Relaxed structures from a DFT study of interstitial As in Al2O3 (R-3c)

They can include metastable forms and reference structures, such as a clean host or a free molecule. Learned potentials proposed many of the starting structures, and made any amorphous part.

A periodic cell (Al32AsO48, charge +3), relaxed in DD-RSH-CAM:
81
Lattice="-4.7595 -8.2436 0 -9.5189 0 0 -4.7595 -2.7479 -8.6638" pbc="T T T"
Al -14.269 -8.264 -8.423
Al -9.532 -8.248 -8.423
Al -11.914 -4.154 -8.423
O -8.595 -9.633 -7.616
O -15.936 -8.381 -7.615
O -11.183 -8.379 -7.569
O -13.557 -6.767 -7.569
O -10.974 -5.519 -7.57
O -11.183 -2.649 -7.616
O -13.397 -9.626 -7.498
O -8.788 -6.811 -7.498
O -6.198 -5.515 -7.494
O -8.809 -4.273 -7.493
O -13.528 -4.226 -7.497
O -6.429 -2.632 -7.493
Al -7.144 -4.14 -6.888
Al -7.1 -6.936 -6.763
Al -9.589 -2.782 -6.763
Al -4.746 -2.704 -6.763
Al -11.905 -6.889 -6.745
Al -16.664 -9.636 -6.477
Al -11.906 -9.581 -6.239
Al -14.236 -5.542 -6.239
Al -9.573 -5.544 -6.239
O -7.821 -5.531 -5.472
O -5.609 -4.033 -5.474
O -8.009 -2.863 -5.472
O -10.264 -9.76 -5.435
O -12.629 -8.139 -5.406
O -15.21 -6.875 -5.436
O -10.461 -6.892 -5.406
O -12.624 -5.638 -5.406
O -10.24 -4.034 -5.436
O -15.132 -9.742 -5.339
O -7.821 -8.262 -5.338
O -12.76 -2.668 -5.338
Al -9.592 -8.255 -4.588
Al -14.244 -8.209 -4.588
Al -11.878 -4.203 -4.588
Al -7.145 -4.141 -4.343
Al -11.905 -6.889 -4.075
Al -7.112 -6.817 -4.088
Al -9.481 -2.831 -4.088
Al -4.843 -2.772 -4.088
Al -2.386 -1.393 -3.953
O -6.154 -8.182 -3.385
O -11.141 -2.978 -3.385
O -4.141 -1.261 -3.384
O -8.779 -6.984 -3.286
O -3.865 -4.133 -3.287
O -8.793 -1.302 -3.286
O -11 -8.256 -3.243
O -13.54 -6.988 -3.243
O -11.174 -5.421 -3.244
O -6.415 -5.386 -3.209
O -8.59 -4.15 -3.21
O -6.431 -2.884 -3.21
Al -9.514 -5.524 -2.392
Al -4.763 -5.502 -2.392
Al -7.158 -1.398 -2.392
Al -14.231 -8.221 -1.961
Al -9.589 -8.238 -1.961
Al -11.895 -4.209 -1.961
Al -7.145 -4.141 -1.782
As -2.385 -1.393 -1.615
O -12.614 -8.386 -1.106
O -10.255 -6.757 -1.107
O -5.516 -6.797 -1.081
O -12.846 -5.527 -1.106
O -10.259 -4.228 -1.08
O -5.663 -1.403 -1.08
O -8.018 -8.298 -0.955
O -8.075 -5.527 -1.038
O -5.48 -4.255 -1.038
O -3.111 -2.819 -0.957
O -7.881 -2.644 -1.038
O -10.308 -1.309 -0.955
Al -11.905 -6.89 -0.353
Al -7.14 -6.891 -0.172
Al -9.529 -2.772 -0.172
Al -4.767 -2.762 -0.172

A periodic cell (Al32AsO48, charge +2, net moment 1 μB), relaxed in DD-RSH-CAM:
81
Lattice="-4.7595 -8.2436 0 -9.5189 0 0 -4.7595 -2.7479 -8.6638" pbc="T T T"
Al -14.272 -8.339 -8.458
Al -11.825 -4.083 -8.459
Al -7.217 -4.091 -8.458
Al -9.516 -8.252 -8.344
O -13.331 -9.663 -7.605
O -8.568 -9.582 -7.563
O -11.142 -8.41 -7.563
O -15.909 -8.339 -7.576
O -13.355 -7.022 -7.648
O -8.842 -6.765 -7.563
O -11.004 -5.499 -7.576
O -6.537 -5.544 -7.648
O -8.833 -4.242 -7.604
O -13.422 -3.946 -7.647
O -6.399 -2.672 -7.576
O -11.15 -2.605 -7.606
As -14.279 -5.506 -7.205
Al -9.518 -2.755 -6.775
Al -11.822 -6.931 -6.698
Al -7.221 -6.918 -6.698
Al -4.751 -2.664 -6.698
Al -16.646 -9.631 -6.265
Al -11.907 -9.631 -6.264
Al -9.517 -5.494 -6.264
O -15.007 -9.763 -5.425
O -10.251 -9.717 -5.415
O -12.611 -8.156 -5.379
O -7.883 -8.156 -5.417
O -10.419 -6.886 -5.417
O -7.886 -5.624 -5.38
O -10.225 -4.009 -5.426
O -12.815 -2.736 -5.381
O -8.08 -2.744 -5.426
O -15.259 -6.964 -5.294
O -12.52 -5.625 -5.294
O -5.532 -3.925 -5.296
Al -14.276 -5.504 -4.803
Al -14.281 -8.33 -4.586
Al -9.517 -8.252 -4.577
Al -11.829 -4.094 -4.586
Al -7.203 -4.09 -4.586
Al -9.517 -2.755 -4.155
Al -11.83 -6.875 -4.075
Al -7.168 -6.937 -4.075
Al -4.794 -2.703 -4.075
O -10.956 -8.243 -3.252
O -8.789 -7.01 -3.252
O -13.591 -6.873 -3.34
O -6.29 -5.41 -3.338
O -3.912 -4.226 -3.339
O -4.049 -1.259 -3.252
O -6.221 -8.271 -3.228
O -11.15 -5.386 -3.229
O -8.584 -4.113 -3.243
O -11.158 -2.885 -3.243
O -6.422 -2.853 -3.228
O -8.808 -1.267 -3.242
Al -9.497 -5.54 -2.436
Al -2.42 -1.382 -2.436
Al -7.117 -1.348 -2.434
Al -4.759 -5.505 -2.227
Al -9.517 -8.252 -1.918
Al -14.304 -8.22 -1.949
Al -11.912 -4.168 -1.95
Al -7.096 -4.124 -1.949
O -12.62 -8.316 -1.168
O -8.021 -5.534 -1.167
O -10.251 -4.306 -1.157
O -3.154 -2.666 -1.169
O -7.811 -2.62 -1.156
O -10.492 -1.347 -1.155
O -7.873 -8.37 -1.084
O -10.239 -6.771 -1.085
O -5.474 -6.77 -1.071
O -12.824 -5.491 -1.073
O -5.495 -4.255 -1.07
O -5.68 -1.373 -1.084
Al -9.519 -2.758 -0.964
Al -11.901 -6.869 -0.242
Al -7.129 -6.88 -0.242
Al -4.763 -2.764 -0.242

A periodic cell (Al32AsO48, charge +1), relaxed in DD-RSH-CAM:
81
Lattice="-4.7595 -8.2436 0 -9.5189 0 0 -4.7595 -2.7479 -8.6638" pbc="T T T"
Al -14.301 -8.257 -8.426
Al -9.521 -8.28 -8.425
Al -11.892 -4.131 -8.426
O -8.59 -9.641 -7.582
O -15.944 -8.383 -7.583
O -11.18 -8.361 -7.58
O -13.543 -6.779 -7.581
O -10.991 -5.525 -7.58
O -11.18 -2.641 -7.584
O -13.385 -9.595 -7.505
O -8.821 -6.817 -7.505
O -6.161 -5.585 -7.468
O -13.508 -4.252 -7.505
O -8.888 -4.27 -7.468
Al -7.145 -4.14 -7.483
O -6.386 -2.565 -7.468
Al -11.905 -6.889 -6.744
Al -7.142 -6.948 -6.719
Al -9.578 -2.74 -6.72
Al -4.716 -2.736 -6.718
Al -16.664 -9.636 -6.338
Al -11.9 -9.595 -6.229
Al -14.25 -5.541 -6.23
Al -9.564 -5.531 -6.23
O -15.053 -9.754 -5.383
O -10.258 -9.741 -5.413
O -7.852 -8.186 -5.382
O -12.622 -8.131 -5.414
O -15.197 -6.889 -5.413
O -10.472 -6.888 -5.414
O -12.621 -5.649 -5.413
O -7.85 -5.595 -5.444
O -10.26 -4.039 -5.414
O -5.537 -4.028 -5.445
O -8.05 -2.805 -5.445
O -12.809 -2.73 -5.382
Al -14.251 -8.238 -4.598
Al -9.565 -8.245 -4.597
Al -11.9 -4.183 -4.597
Al -7.146 -4.141 -4.489
Al -11.904 -6.889 -4.083
Al -7.142 -6.83 -4.108
Al -9.475 -2.799 -4.108
Al -4.818 -2.794 -4.109
O -6.161 -8.193 -3.359
O -11.145 -2.966 -3.359
O -4.13 -1.262 -3.359
O -8.82 -6.958 -3.323
O -3.866 -4.182 -3.321
Al -2.387 -1.393 -3.341
O -8.75 -1.279 -3.322
O -10.992 -8.253 -3.246
O -13.542 -6.997 -3.246
O -11.181 -5.415 -3.247
O -6.427 -5.392 -3.244
O -8.59 -4.138 -3.244
O -6.419 -2.891 -3.243
Al -9.522 -5.499 -2.4
Al -4.781 -5.521 -2.401
Al -7.133 -1.405 -2.401
Al -14.186 -8.233 -1.952
Al -9.599 -8.192 -1.951
Al -11.928 -4.241 -1.951
Al -7.145 -4.141 -1.888
O -12.555 -8.371 -1.1
O -8.088 -8.003 -1.082
O -5.514 -6.812 -1.081
O -10.298 -6.713 -1.1
O -12.862 -5.584 -1.101
O -8.102 -5.446 -1.062
O -5.536 -4.32 -1.062
O -10.272 -4.221 -1.081
O -3.328 -3.029 -1.079
O -7.798 -2.661 -1.062
O -10.019 -1.394 -1.083
O -5.65 -1.393 -1.082
As -2.385 -1.393 -1.078
Al -11.906 -6.889 -0.274
Al -7.169 -6.789 -0.212
Al -9.427 -2.797 -0.211
Al -4.84 -2.837 -0.211

A periodic cell (Al32AsO48, net moment 1 μB), relaxed in DD-RSH-CAM:
81
Lattice="-4.7595 -8.2436 0 -9.5189 0 0 -4.7595 -2.7479 -8.6638" pbc="T T T"
Al -14.238 -8.213 -8.469
Al -9.504 -8.231 -8.413
Al -7.154 -4.101 -8.404
Al -11.937 -4.067 -8.298
O -13.698 -4.288 -7.767
O -15.899 -8.185 -7.679
O -11.07 -2.497 -7.664
O -13.316 -9.594 -7.609
O -8.555 -9.604 -7.601
O -11.15 -8.354 -7.587
O -13.546 -6.766 -7.595
O -8.82 -6.712 -7.593
O -6.248 -5.47 -7.593
O -8.804 -4.215 -7.577
O -6.41 -2.627 -7.571
O -11.009 -5.468 -7.535
Al -4.759 -2.799 -6.794
Al -11.907 -6.915 -6.736
Al -7.174 -6.743 -6.748
Al -9.467 -2.713 -6.748
Al -16.42 -9.308 -6.477
Al -14.284 -5.507 -6.293
Al -9.52 -5.484 -6.262
Al -11.874 -9.636 -6.246
O -12.592 -3.59 -6.075
O -14.836 -9.647 -5.509
O -7.875 -7.951 -5.477
O -10.258 -9.711 -5.409
O -12.591 -8.198 -5.393
O -15.198 -6.85 -5.419
O -10.444 -6.866 -5.411
O -12.679 -5.841 -5.384
O -7.868 -5.547 -5.438
O -10.192 -4.023 -5.37
O -5.489 -4.013 -5.398
O -8.04 -2.759 -5.414
As -12.528 -2.257 -4.899
Al -11.831 -4.475 -4.667
Al -14.254 -8.225 -4.571
Al -9.523 -8.219 -4.571
Al -7.164 -4.129 -4.578
Al -11.917 -6.997 -4.074
Al -7.14 -6.852 -4.11
Al -9.498 -2.748 -4.069
Al -4.899 -2.853 -3.91
O -6.238 -8.25 -3.272
O -8.793 -6.959 -3.266
O -11.183 -5.44 -3.272
O -8.594 -4.138 -3.254
O -10.988 -8.268 -3.212
O -13.562 -7.028 -3.225
O -6.419 -5.383 -3.247
O -3.862 -4.22 -3.185
O -6.482 -2.872 -3.196
O -8.795 -1.261 -3.227
O -11.068 -2.834 -3.089
O -4.079 -1.18 -3.109
Al -9.521 -5.498 -2.432
Al -4.783 -5.543 -2.378
Al -7.168 -1.381 -2.325
Al -2.382 -1.332 -2.312
Al -14.292 -8.257 -1.931
Al -9.534 -8.228 -1.889
Al -11.926 -4.105 -1.933
Al -7.159 -4.131 -1.908
O -12.643 -8.359 -1.072
O -5.49 -6.762 -1.085
O -10.248 -6.727 -1.118
O -12.828 -5.498 -1.079
O -8.06 -5.5 -1.09
O -10.243 -4.242 -1.119
O -5.506 -4.236 -1.063
O -7.884 -2.655 -1.099
O -3.137 -2.624 -1.067
O -10.484 -1.341 -1.086
O -7.873 -8.329 -1.043
O -5.715 -1.363 -1.044
Al -11.901 -6.868 -0.326
Al -9.542 -2.75 -0.312
Al -7.13 -6.855 -0.227
Al -4.795 -2.731 -0.233

A periodic cell (Al32AsO48, charge -1), relaxed in DD-RSH-CAM:
81
Lattice="-4.7595 -8.2436 0 -9.5189 0 0 -4.7595 -2.7479 -8.6638" pbc="T T T"
Al -14.257 -8.169 -8.451
Al -7.18 -4.102 -8.459
Al -9.543 -8.171 -8.444
Al -11.958 -4.031 -8.103
O -15.791 -10.66 -7.695
O -8.628 -9.521 -7.739
O -13.788 -4.156 -7.714
O -13.355 -9.556 -7.59
O -11.19 -8.325 -7.592
O -15.893 -8.162 -7.638
O -13.549 -6.696 -7.55
O -8.789 -6.707 -7.592
O -10.947 -5.538 -7.589
O -6.264 -5.449 -7.598
O -8.805 -4.2 -7.582
O -6.499 -2.592 -7.617
Al -4.881 -2.584 -6.884
Al -11.906 -6.884 -6.699
Al -7.156 -6.738 -6.747
Al -9.459 -2.711 -6.725
Al -16.352 -9.273 -6.385
Al -9.483 -5.5 -6.282
O -12.065 -3.989 -6.288
Al -11.943 -9.588 -6.246
Al -14.287 -5.448 -6.233
O -10.338 -9.647 -5.462
O -7.857 -8.02 -5.46
O -14.838 -9.651 -5.448
O -12.621 -8.178 -5.372
O -15.204 -6.857 -5.407
O -10.44 -6.854 -5.408
O -7.862 -5.59 -5.421
O -8.02 -2.728 -5.403
As -12.668 -2.605 -5.384
O -12.713 -5.854 -5.254
O -10 -4.052 -5.289
O -5.571 -4.059 -5.345
Al -11.645 -4.494 -4.65
Al -9.524 -8.26 -4.595
Al -7.192 -4.135 -4.554
Al -14.257 -8.213 -4.529
Al -7.142 -6.863 -4.1
Al -11.936 -6.998 -4.031
Al -9.489 -2.738 -4.027
Al -4.867 -2.914 -3.94
O -6.236 -8.258 -3.281
O -8.796 -6.991 -3.264
O -4.056 -1.276 -3.27
O -10.981 -8.276 -3.207
O -13.574 -7.038 -3.18
O -11.157 -5.462 -3.232
O -6.438 -5.4 -3.22
O -8.579 -4.134 -3.207
O -6.465 -2.869 -3.18
O -8.786 -1.263 -3.193
O -3.903 -4.191 -3.106
O -11.068 -2.877 -3.107
Al -9.512 -5.508 -2.395
Al -4.795 -5.539 -2.366
Al -2.385 -1.385 -2.428
Al -7.157 -1.383 -2.266
Al -14.297 -8.257 -1.901
Al -9.538 -8.241 -1.927
Al -11.93 -4.093 -1.939
Al -7.17 -4.108 -1.892
O -12.643 -8.355 -1.054
O -7.898 -8.335 -1.099
O -5.534 -6.756 -1.101
O -10.247 -6.715 -1.125
O -12.821 -5.474 -1.097
O -8.077 -5.482 -1.07
O -10.244 -4.219 -1.079
O -5.524 -4.233 -1.052
O -3.147 -2.608 -1.082
O -5.681 -1.357 -1.075
O -10.508 -1.339 -1.099
O -7.895 -2.64 -1.05
Al -11.923 -6.849 -0.313
Al -9.555 -2.698 -0.262
Al -7.169 -6.85 -0.242
Al -4.808 -2.716 -0.248

A periodic cell (Al32AsO48, charge -2, net moment 1 μB), relaxed in DD-RSH-CAM:
81
Lattice="-4.7595 -8.2436 0 -9.5189 0 0 -4.7595 -2.7479 -8.6638" pbc="T T T"
Al -14.274 -8.192 -8.46
Al -9.489 -8.197 -8.468
Al -7.12 -4.071 -8.433
Al -11.969 -4.19 -8.144
O -10.682 -5.538 -7.803
O -13.773 -3.977 -7.777
O -13.359 -9.547 -7.586
O -8.578 -9.529 -7.625
O -15.888 -8.278 -7.616
O -11.167 -8.307 -7.589
O -13.567 -6.76 -7.609
O -8.668 -6.753 -7.623
O -6.216 -5.445 -7.606
O -8.702 -4.149 -7.604
O -11.101 -2.607 -7.637
O -6.486 -2.544 -7.579
Al -11.824 -6.781 -6.92
Al -7.059 -6.77 -6.756
Al -4.879 -2.617 -6.783
Al -9.465 -2.72 -6.744
O -12.324 -5.096 -6.53
Al -16.532 -9.378 -6.375
Al -9.372 -5.481 -6.437
Al -11.958 -9.515 -6.228
Al -14.123 -5.432 -6.045
O -14.9 -9.665 -5.452
O -7.892 -8.015 -5.45
O -10.516 -6.697 -5.468
O -10.024 -4.061 -5.472
O -10.324 -9.604 -5.44
O -12.658 -8.069 -5.361
O -15.21 -6.863 -5.414
O -7.828 -5.572 -5.448
O -5.569 -3.974 -5.396
O -8.039 -2.683 -5.398
As -12.559 -2.779 -5.16
Al -11.579 -4.771 -4.93
Al -9.556 -8.172 -4.594
O -13.077 -5.689 -4.597
Al -7.183 -4.096 -4.584
Al -14.31 -8.234 -4.508
Al -7.156 -6.843 -4.121
Al -9.534 -2.72 -4.064
Al -12.07 -6.975 -3.927
Al -4.88 -2.763 -3.885
O -6.28 -8.233 -3.286
O -8.819 -6.923 -3.289
O -6.428 -5.377 -3.251
O -11.004 -8.215 -3.236
O -11.127 -5.387 -3.245
O -8.598 -4.11 -3.246
O -6.508 -2.835 -3.187
O -8.795 -1.286 -3.197
O -4.081 -1.158 -3.219
O -11.079 -2.758 -3.114
O -13.642 -7.152 -3.041
O -4.023 -3.962 -2.881
Al -9.522 -5.462 -2.401
Al -4.758 -5.513 -2.436
Al -2.392 -1.32 -2.399
Al -7.164 -1.351 -2.283
Al -11.919 -4.052 -2.02
Al -9.521 -8.206 -1.937
Al -7.156 -4.108 -1.904
Al -14.291 -8.263 -1.813
O -5.639 -1.353 -1.174
O -12.606 -8.355 -1.072
O -7.877 -8.282 -1.098
O -10.244 -6.728 -1.1
O -12.795 -5.508 -1.114
O -8.074 -5.479 -1.095
O -10.252 -4.209 -1.093
O -3.071 -2.557 -1.073
O -10.498 -1.32 -1.075
O -5.514 -6.755 -1.039
O -5.544 -4.282 -1.046
O -7.873 -2.63 -0.993
Al -4.727 -2.728 -0.424
Al -11.905 -6.89 -0.286
Al -7.151 -6.831 -0.227
Al -9.57 -2.698 -0.188

A periodic cell (Al32AsO48, charge -3), relaxed in DD-RSH-CAM:
81
Lattice="-4.7595 -8.2436 0 -9.5189 0 0 -4.7595 -2.7479 -8.6638" pbc="T T T"
Al -14.274 -8.212 -8.466
Al -9.49 -8.196 -8.511
Al -7.116 -4.07 -8.439
Al -11.973 -4.212 -8.091
O -10.694 -5.535 -7.783
O -13.77 -4.061 -7.797
O -8.584 -9.513 -7.684
O -11.086 -2.619 -7.654
O -13.349 -9.559 -7.587
O -15.888 -8.282 -7.611
O -11.162 -8.324 -7.609
O -13.562 -6.791 -7.641
O -8.678 -6.751 -7.636
O -6.231 -5.461 -7.626
O -8.702 -4.155 -7.592
O -6.458 -2.552 -7.581
Al -11.834 -6.831 -6.906
Al -7.07 -6.764 -6.76
Al -4.821 -2.652 -6.802
Al -9.471 -2.724 -6.743
O -12.334 -5.195 -6.475
Al -9.398 -5.492 -6.413
Al -16.521 -9.357 -6.337
Al -11.941 -9.532 -6.234
Al -14.128 -5.396 -6.02
O -14.878 -9.658 -5.457
O -7.893 -7.977 -5.458
O -10.495 -6.74 -5.465
O -10.056 -4.056 -5.465
O -10.35 -9.575 -5.418
O -12.655 -8.038 -5.387
O -15.202 -6.859 -5.418
O -7.842 -5.564 -5.444
O -5.617 -4.002 -5.41
O -8.046 -2.685 -5.402
As -12.665 -2.723 -5.23
Al -11.664 -4.656 -4.899
Al -9.554 -8.172 -4.588
Al -7.181 -4.087 -4.586
Al -14.297 -8.234 -4.511
O -13.136 -5.63 -4.504
Al -7.156 -6.835 -4.124
Al -9.542 -2.726 -4.062
Al -12.044 -6.95 -3.947
Al -4.848 -2.706 -3.849
O -6.279 -8.239 -3.298
O -8.813 -6.907 -3.286
O -11.124 -5.379 -3.264
O -6.412 -5.379 -3.255
O -8.584 -4.113 -3.254
O -11.014 -8.2 -3.218
O -6.496 -2.828 -3.187
O -8.788 -1.296 -3.208
O -4.098 -1.109 -3.167
O -13.624 -7.185 -3.056
O -11.027 -2.787 -3.061
O -4.016 -3.913 -2.844
Al -4.703 -5.512 -2.53
Al -9.518 -5.456 -2.41
Al -2.391 -1.341 -2.431
Al -7.165 -1.352 -2.271
Al -11.906 -4.04 -2.006
Al -9.524 -8.199 -1.912
Al -7.138 -4.114 -1.907
Al -14.292 -8.268 -1.818
O -5.642 -1.355 -1.16
O -12.618 -8.362 -1.067
O -7.873 -8.278 -1.082
O -5.513 -6.754 -1.069
O -10.248 -6.726 -1.094
O -12.781 -5.508 -1.148
O -8.068 -5.489 -1.108
O -10.248 -4.231 -1.092
O -3.072 -2.546 -1.065
O -10.497 -1.318 -1.079
O -5.544 -4.271 -1.04
O -7.869 -2.648 -1.011
Al -4.727 -2.726 -0.403
Al -11.917 -6.899 -0.274
Al -7.135 -6.835 -0.234
Al -9.566 -2.724 -0.196

A periodic cell (Al32AsO48, charge +4, net moment 1 μB), relaxed in DD-RSH-CAM:
81
Lattice="-4.7595 -8.2436 0 -9.5189 0 0 -4.7595 -2.7479 -8.6638" pbc="T T T"
Al -14.251 -8.247 -8.493
Al -9.517 -8.217 -8.495
Al -11.91 -4.131 -8.493
Al -7.132 -4.118 -8.277
O -8.719 -9.674 -7.644
O -13.379 -9.606 -7.572
O -11.154 -8.361 -7.616
O -15.913 -8.206 -7.642
O -13.562 -6.753 -7.617
O -8.775 -6.781 -7.574
O -10.963 -5.476 -7.616
O -13.523 -4.203 -7.572
O -11.045 -2.71 -7.644
O -6.187 -5.48 -7.539
O -8.783 -4.25 -7.539
O -6.426 -2.618 -7.541
As -16.652 -9.612 -7.053
Al -11.894 -6.864 -6.881
Al -7.147 -6.776 -6.695
Al -9.431 -2.775 -6.694
Al -4.823 -2.797 -6.695
Al -11.878 -9.6 -6.263
Al -14.266 -5.507 -6.263
Al -9.528 -5.486 -6.264
O -12.612 -8.12 -5.453
O -10.446 -6.86 -5.453
O -12.617 -5.613 -5.451
O -10.242 -9.712 -5.365
O -15.182 -6.869 -5.367
O -7.866 -5.607 -5.404
O -10.251 -4.016 -5.366
O -5.475 -4.008 -5.406
O -8.055 -2.735 -5.405
O -14.993 -9.716 -5.336
O -7.87 -8.127 -5.338
O -12.811 -2.751 -5.338
Al -14.2 -8.227 -4.586
Al -9.555 -8.181 -4.588
Al -11.919 -4.181 -4.587
Al -7.132 -4.116 -4.575
Al -16.651 -9.613 -4.538
Al -11.892 -6.865 -4.319
Al -7.145 -6.804 -4.071
Al -9.453 -2.762 -4.071
Al -4.799 -2.784 -4.07
O -6.297 -8.342 -3.304
O -8.79 -6.995 -3.251
O -6.41 -5.366 -3.253
O -8.577 -4.117 -3.252
O -6.411 -2.862 -3.252
O -11.207 -2.726 -3.303
O -3.894 -1.278 -3.305
O -8.798 -1.241 -3.251
O -11.027 -8.145 -3.183
O -13.433 -6.969 -3.184
O -11.214 -5.474 -3.185
O -3.81 -4.113 -3.25
Al -9.459 -5.474 -2.427
Al -4.795 -5.452 -2.427
Al -7.146 -1.422 -2.427
Al -2.373 -1.369 -2.111
Al -14.291 -8.294 -1.889
Al -9.45 -8.229 -1.888
Al -11.929 -4.068 -1.889
Al -7.131 -4.117 -1.912
Al -11.892 -6.865 -1.782
O -12.613 -8.373 -1.161
O -10.226 -6.737 -1.163
O -12.836 -5.485 -1.163
O -5.496 -6.776 -1.139
O -8.06 -5.494 -1.094
O -10.252 -4.208 -1.137
O -5.474 -4.23 -1.094
O -7.863 -2.626 -1.095
O -5.651 -1.368 -1.138
O -7.859 -8.351 -1.021
O -3.102 -2.632 -1.022
O -10.435 -1.367 -1.024
Al -7.118 -6.848 -0.231
Al -9.506 -2.761 -0.232
Al -4.773 -2.737 -0.232

A periodic cell (Al32AsO48, charge +4, atomic moments summing to 0.9 μB), relaxed in r2SCAN:
81
Lattice="-4.7595 -8.2436 0 -9.5189 0 0 -4.7595 -2.7479 -8.6638" pbc="T T T"
Al -14.253 -8.247 -8.49
Al -9.513 -8.217 -8.489
Al -11.91 -4.128 -8.489
Al -7.133 -4.116 -8.284
O -8.739 -9.684 -7.663
O -15.91 -8.182 -7.662
O -11.026 -2.723 -7.663
O -13.378 -9.601 -7.57
O -11.149 -8.36 -7.614
O -13.559 -6.757 -7.614
O -8.778 -6.78 -7.571
O -10.967 -5.473 -7.614
O -13.52 -4.208 -7.57
O -6.191 -5.479 -7.544
O -8.784 -4.249 -7.543
O -6.423 -2.619 -7.543
As -16.651 -9.611 -7.037
Al -11.891 -6.864 -6.873
Al -7.148 -6.779 -6.7
Al -9.431 -2.77 -6.7
Al -4.818 -2.799 -6.7
Al -11.878 -9.601 -6.265
Al -14.269 -5.508 -6.265
Al -9.529 -5.483 -6.265
O -12.612 -8.123 -5.453
O -10.442 -6.858 -5.453
O -12.622 -5.613 -5.453
O -14.992 -9.714 -5.351
O -10.241 -9.712 -5.364
O -7.874 -8.125 -5.352
O -15.182 -6.87 -5.364
O -7.872 -5.604 -5.403
O -10.252 -4.012 -5.364
O -5.476 -4.014 -5.404
O -12.809 -2.755 -5.351
O -8.05 -2.733 -5.403
Al -14.198 -8.222 -4.586
Al -9.562 -8.182 -4.586
Al -11.915 -4.188 -4.586
Al -7.133 -4.117 -4.577
Al -16.651 -9.612 -4.539
Al -11.892 -6.864 -4.312
Al -7.141 -6.796 -4.069
Al -9.449 -2.769 -4.068
Al -4.808 -2.784 -4.069
O -6.295 -8.332 -3.303
O -8.787 -6.996 -3.253
O -6.405 -5.363 -3.251
O -8.577 -4.122 -3.251
O -3.811 -4.109 -3.253
O -6.415 -2.861 -3.251
O -11.203 -2.733 -3.303
O -3.901 -1.281 -3.303
O -8.8 -1.242 -3.253
O -11.031 -8.15 -3.185
O -13.437 -6.967 -3.186
O -11.209 -5.474 -3.186
Al -9.457 -5.476 -2.424
Al -4.793 -5.451 -2.424
Al -7.147 -1.423 -2.423
Al -2.373 -1.368 -2.12
Al -14.295 -8.29 -1.889
Al -9.455 -8.232 -1.889
Al -11.926 -4.07 -1.889
Al -7.133 -4.116 -1.908
Al -11.891 -6.865 -1.763
O -12.62 -8.373 -1.144
O -5.502 -6.774 -1.144
O -10.222 -6.741 -1.144
O -12.834 -5.481 -1.144
O -8.053 -5.497 -1.094
O -10.248 -4.202 -1.144
O -5.477 -4.225 -1.093
O -7.868 -2.63 -1.094
O -5.647 -1.376 -1.144
O -7.863 -8.351 -1.023
O -3.101 -2.633 -1.024
O -10.433 -1.367 -1.024
Al -7.12 -6.851 -0.23
Al -9.507 -2.76 -0.231
Al -4.771 -2.739 -0.23

A periodic cell (Al32AsO48, charge +4, atomic moments summing to 0.9 μB), relaxed in r2SCAN:
81
Lattice="-4.7595 -8.2436 0 -9.5189 0 0 -4.7595 -2.7479 -8.6638" pbc="T T T"
Al -14.262 -8.239 -8.434
Al -9.525 -8.217 -8.433
Al -11.913 -4.126 -8.433
O -8.599 -9.61 -7.641
O -15.931 -8.344 -7.64
O -11.165 -8.347 -7.57
O -13.556 -6.753 -7.57
O -10.979 -5.481 -7.57
O -11.169 -2.626 -7.641
O -13.385 -9.602 -7.52
O -8.784 -6.775 -7.52
O -6.199 -5.497 -7.52
O -13.53 -4.204 -7.519
O -8.809 -4.236 -7.52
O -6.413 -2.604 -7.52
Al -7.14 -4.112 -6.901
Al -11.9 -6.861 -6.756
Al -7.107 -6.907 -6.775
Al -9.577 -2.745 -6.774
Al -4.737 -2.687 -6.774
Al -16.659 -9.608 -6.543
Al -11.885 -9.555 -6.24
Al -14.24 -5.527 -6.24
Al -9.575 -5.501 -6.24
O -7.824 -5.505 -5.477
O -5.598 -4.011 -5.479
O -8.002 -2.827 -5.478
O -15.132 -9.697 -5.361
O -10.233 -9.735 -5.411
O -7.83 -8.246 -5.361
O -12.617 -8.116 -5.413
O -15.222 -6.868 -5.411
O -10.456 -6.855 -5.413
O -12.627 -5.614 -5.413
O -10.246 -3.981 -5.411
O -12.738 -2.645 -5.361
Al -14.225 -8.193 -4.595
Al -9.583 -8.209 -4.595
Al -11.892 -4.181 -4.595
Al -7.141 -4.113 -4.352
Al -11.9 -6.861 -4.087
Al -7.117 -6.789 -4.078
Al -9.47 -2.795 -4.078
Al -4.834 -2.755 -4.078
Al -2.381 -1.365 -4.125
O -10.982 -8.244 -3.261
O -6.223 -8.221 -3.313
O -13.556 -6.964 -3.26
O -8.781 -6.965 -3.3
O -11.161 -5.373 -3.261
O -3.85 -4.108 -3.3
O -11.158 -2.852 -3.312
O -8.791 -1.265 -3.299
O -4.041 -1.263 -3.312
O -6.411 -5.364 -3.21
O -8.59 -4.119 -3.21
O -6.421 -2.854 -3.21
Al -9.504 -5.494 -2.399
Al -4.764 -5.469 -2.399
Al -7.155 -1.376 -2.399
Al -14.215 -8.179 -1.964
Al -9.602 -8.207 -1.964
Al -11.884 -4.198 -1.964
Al -7.141 -4.113 -1.79
As -2.382 -1.365 -1.626
O -12.61 -8.359 -1.12
O -5.513 -6.77 -1.094
O -10.249 -6.728 -1.121
O -12.842 -5.498 -1.121
O -10.254 -4.197 -1.093
O -5.655 -1.376 -1.093
O -8.007 -8.254 -1
O -8.065 -5.504 -1.05
O -5.474 -4.22 -1.05
O -3.123 -2.795 -1.002
O -7.883 -2.617 -1.05
O -10.293 -1.293 -1
Al -11.9 -6.861 -0.381
Al -7.122 -6.849 -0.174
Al -9.52 -2.761 -0.174
Al -4.78 -2.73 -0.174
